Relaxed structures: Cd3ZnSSe3

Biaxial strain was applied to Cd3ZnSSe3 in the (001) plane. Positive strain is tensile. Indices refer to the conventional cell of the ordered crystal (Pm). The atoms and the rest of the lattice relaxed, so that the only stress is the imposed one.

Cd3ZnSSe3 (Pm), +0.8% biaxial strain in the (001) plane, relaxed in PBE (VASP):
{"group": "Pm", "cell": {"a": 7.025, "b": 4.284, "c": 7.299, "beta": 90.15}, "sites": [["Cd", "1a", 0.4847, 0, 0.658], ["Cd", "1b", 0.0034, 0.5, 0.8265], ["Cd", "1b", 0.498, 0.5, 0.172], ["S", "1a", 0.1172, 0, 0.6533], ["Se", "1a", 0.6502, 0, 0.3314], ["Se", "1b", 0.1152, 0.5, 0.185], ["Se", "1b", 0.6207, 0.5, 0.8286], ["Zn", "1a", 0.0066, 0, 0.3452]]}

Cd3ZnSSe3 (Pm), +1.6% biaxial strain in the (001) plane, relaxed in PBE (VASP):
{"group": "Pm", "cell": {"a": 7.081, "b": 4.318, "c": 7.242, "beta": 90.15}, "sites": [["Cd", "1a", 0.4839, 0, 0.658], ["Cd", "1b", 0.0024, 0.5, 0.8268], ["Cd", "1b", 0.4978, 0.5, 0.172], ["S", "1a", 0.1177, 0, 0.6555], ["Se", "1a", 0.6508, 0, 0.3291], ["Se", "1b", 0.1162, 0.5, 0.1869], ["Se", "1b", 0.6211, 0.5, 0.8261], ["Zn", "1a", 0.006, 0, 0.3457]]}

Cd3ZnSSe3 (Pm), +2.4% biaxial strain in the (001) plane, relaxed in PBE (VASP):
{"group": "Pm", "cell": {"a": 7.137, "b": 4.352, "c": 7.188, "beta": 90.16}, "sites": [["Cd", "1a", 0.4832, 0, 0.658], ["Cd", "1b", 0.0014, 0.5, 0.8269], ["Cd", "1b", 0.4976, 0.5, 0.1722], ["S", "1a", 0.1183, 0, 0.6575], ["Se", "1a", 0.6514, 0, 0.327], ["Se", "1b", 0.1172, 0.5, 0.1887], ["Se", "1b", 0.6215, 0.5, 0.8236], ["Zn", "1a", 0.0054, 0, 0.3461]]}

Cd3ZnSSe3 (Pm), +2.4% biaxial strain in the (001) plane, other dimensions held, relaxed in PBE (VASP):
{"group": "Pm", "cell": {"a": 7.137, "b": 4.352, "c": 7.357, "beta": 90.16}, "sites": [["Cd", "1a", 0.4851, 0, 0.6584], ["Cd", "1b", 0.0024, 0.5, 0.8261], ["Cd", "1b", 0.4987, 0.5, 0.1719], ["S", "1a", 0.1178, 0, 0.6538], ["Se", "1a", 0.6496, 0, 0.3308], ["Se", "1b", 0.1161, 0.5, 0.1853], ["Se", "1b", 0.6204, 0.5, 0.8276], ["Zn", "1a", 0.0059, 0, 0.346]]}
